Trigonal Hf4NbCN4 from first principles

Hf4NbCN4 was modelled from Ti4NbCN4 (R3m; itself made from TiN by substitution) by replacing Ti by Hf.

How was it computed?
The geometry is from r2SCAN (VASP, 520 eV cutoff) under symmetry constraints. Values from the machine-learned potential MACE-MPA-0 follow a separate relaxation.

Computing times, on virtual CPUs of a shared AMD EPYC server
Method | k-points | One run
r2SCAN (VASP) | 12×12×12 | 2.6 min on 16 CPUs
MACE-MPA-0 | n/a | under 1 s on 1 CPU
One run is the wall time to compute the 10-atom cell from scratch, at fixed geometry with those k-points, plus any analysis of its bands, orbitals and charges, which differs between methods.

The formation energy's elemental references include diamond-cubic C. The density of states is a broadened average over interpolated bands, and can be 20% or more from the value at the Fermi level itself.

Where are the atoms?
Trigonal, R3m (No. 160, hexagonal axes), with a = 3.196 Å, c = 39.101 Å
C 3a (0, 0, 0.7006)
N 3a (0, 0, 0.2987), 3a (0, 0, 0.8990), 3a (0, 0, 0.5010), 3a (0, 0, 0.1010)
Hf 3a (0, 0, 0.0003), 3a (0, 0, 0.5994), 3a (0, 0, 0.1983), 3a (0, 0, 0.4009)
Nb 3a (0, 0, 0.8009)

What does the calculation predict?
Method | Formation energy (eV/atom) | Volume per atom (Å³) | Bulk modulus (GPa) | Density of states at E_F (states/eV per atom)
r2SCAN | −1.694 | 11.53 | n/a | 0.30
MACE-MPA-0 | −1.530 | 11.66 | 276 | n/a

It has no band gap in r2SCAN, and the states at the Fermi level are mainly Hf d and Nb d.

What is known of its stability?
At 0 K, MACE-MPA-0 finds it unstable, with imaginary vibration in a supercell of 40 atoms (down to 77i cm⁻¹).